Relaxed structures: NiSi

The outermost plane of Ni on both faces of a (001) film of NiSi was replaced by Co, Pd or Pt. The film has 20 atoms in its cell. They relaxed, at the in-plane lattice that an earlier step gave it.

A (001) film of NiSi, about 14 Å thick, relaxed in PBEsol:
20
Lattice="5.1125 0 0 0 3.3554 0 0 0 25.7909" pbc="T T F"
Si 4.145 2.517 6.737
Ni 2.666 0.839 7.12
Ni 0.069 0.839 7.76
Si 1.63 2.517 8.237
Si 3.489 0.839 9.267
Ni 5.068 2.517 9.793
Ni 2.499 2.517 10.487
Si 0.908 0.839 11.037
Si 4.189 2.517 11.994
Ni 2.593 0.839 12.556
Ni 0.036 0.839 13.235
Si 1.633 2.517 13.797
Si 3.464 0.839 14.753
Ni 5.055 2.517 15.304
Ni 2.512 2.517 15.998
Si 0.932 0.839 16.523
Si 4.186 2.517 17.554
Ni 2.625 0.839 18.031
Ni 0.11 0.839 18.67
Si 1.589 2.517 19.054

A (001) film of NiSi, about 14 Å thick, with Co for the outermost Ni, relaxed in PBEsol:
20
Lattice="5.1125 0 0 0 3.3554 0 0 0 25.3201" pbc="T T F"
Si 4.073 2.517 6.578
Co 2.666 0.839 6.88
Ni 0.09 0.839 7.51
Si 1.642 2.517 7.985
Si 3.47 0.839 8.987
Ni 5.07 2.517 9.561
Ni 2.515 2.517 10.254
Si 0.919 0.839 10.8
Si 4.202 2.517 11.758
Ni 2.606 0.839 12.318
Ni 0.05 0.839 13.002
Si 1.646 2.517 13.562
Si 3.475 0.839 14.52
Ni 5.071 2.517 15.066
Ni 2.514 2.517 15.759
Si 0.914 0.839 16.333
Si 4.198 2.517 17.335
Ni 2.647 0.839 17.81
Co 0.11 0.839 18.44
Si 1.517 2.517 18.743

A (001) film of NiSi, about 14 Å thick, with Pd for the outermost Ni, relaxed in PBEsol:
20
Lattice="5.1125 0 0 0 3.3554 0 0 0 25.3201" pbc="T T F"
Si 4.427 2.517 6.246
Pd 2.65 0.839 6.675
Ni 0.043 0.839 7.553
Si 1.572 2.517 8.017
Si 3.466 0.839 9.017
Ni 5.032 2.517 9.579
Ni 2.471 2.517 10.229
Si 0.875 0.839 10.807
Si 4.154 2.517 11.763
Ni 2.564 0.839 12.309
Ni 0.007 0.839 13.011
Si 1.598 2.517 13.557
Si 3.432 0.839 14.513
Ni 5.028 2.517 15.091
Ni 2.475 2.517 15.742
Si 0.91 0.839 16.303
Si 4.128 2.517 17.303
Ni 2.599 0.839 17.767
Pd 0.093 0.839 18.645
Si 1.871 2.517 19.074

A (001) film of NiSi, about 14 Å thick, with Pt for the outermost Ni, relaxed in PBEsol:
20
Lattice="5.1125 0 0 0 3.3554 0 0 0 25.3201" pbc="T T F"
Si 4.373 2.517 6.158
Pt 2.643 0.839 6.724
Ni 0.042 0.839 7.486
Si 1.554 2.517 8.026
Si 3.498 0.839 9.024
Ni 5.037 2.517 9.575
Ni 2.482 2.517 10.219
Si 0.885 0.839 10.812
Si 4.165 2.517 11.765
Ni 2.576 0.839 12.305
Ni 0.02 0.839 13.015
Si 1.608 2.517 13.555
Si 3.441 0.839 14.508
Ni 5.039 2.517 15.101
Ni 2.481 2.517 15.745
Si 0.941 0.839 16.296
Si 4.11 2.517 17.294
Ni 2.598 0.839 17.834
Pt 0.087 0.839 18.596
Si 1.817 2.517 19.162
